Crystal record: CaMgSeS (Amm2)

CaMgSeS was modelled from CaMgS2 (Cmcm) by replacing 50% of the S by Se in an ordered pattern.

How was it computed?
Our DFT code relaxed the cell in HSE06, with our DFT code's soft PAW datasets, plane waves to 420 eV, Gaussian smearing of 0.02 eV. A copy was also relaxed with r2SCAN (our DFT code), the machine-learned potential SevenNet-0+D3(BJ) and revTPSS (VASP).

Computing times, on virtual CPUs of a shared AMD EPYC server
Method | k-points | One run
HSE06 (our DFT code) | 6×4×6 | 69 s on 4 CPUs
r2SCAN (our DFT code) | 6×4×6 | 69 s on 1 CPU
revTPSS (VASP) | 6×4×6 | not given
TM (VASP) | 6×4×6 | not given
DD-r2SCANH (our DFT code) | 3×3×3 | 76 s on 1 CPU
SevenNet-0+D3(BJ) | n/a | under 1 s on 1 CPU
One run is the wall time to compute the 8-atom cell from scratch, at fixed geometry with those k-points, plus any analysis of its bands, orbitals and charges, which differs between methods. One run of DD-r2SCANH (our DFT code) leaves out the run for its permittivity.

The formation energy's elemental references include the S8 molecule.

Where are the atoms?
The crystal is orthorhombic, Amm2 (No. 38), with a = 5.655 Å, b = 4.173 Å, c = 16.242 Å. Its sites are Mg 2a (0, 0, 0.5812), 2b (1/2, 0, 0.4199); Se 2a (0, 0, 0.4286), 2a (0, 0, 0.1811); S 2b (1/2, 0, 0.5720), 2b (1/2, 0, 0.8202); Ca 2a (0, 0, 0.8150), 2b (1/2, 0, 0.1819).

What does the calculation predict?
Method | Band gap (eV) | Formation energy (eV/atom) | Volume per atom (Å³)
HSE06 | 3.56 | −1.782 | 23.95
r2SCAN | 3.23 | −1.885 | 23.91
SevenNet-0+D3(BJ) | n/a | −1.715 | 23.19
revTPSS | 2.84 | −1.722 | 24.00

In HSE06 the gap is direct. The hybrid DD-r2SCANH in our DFT code disagrees on the band gap, giving 4.47 eV.

What is known of its stability?
At 0 K, HSE06 finds it unstable, with imaginary vibration at the zone centre (down to 117i cm⁻¹).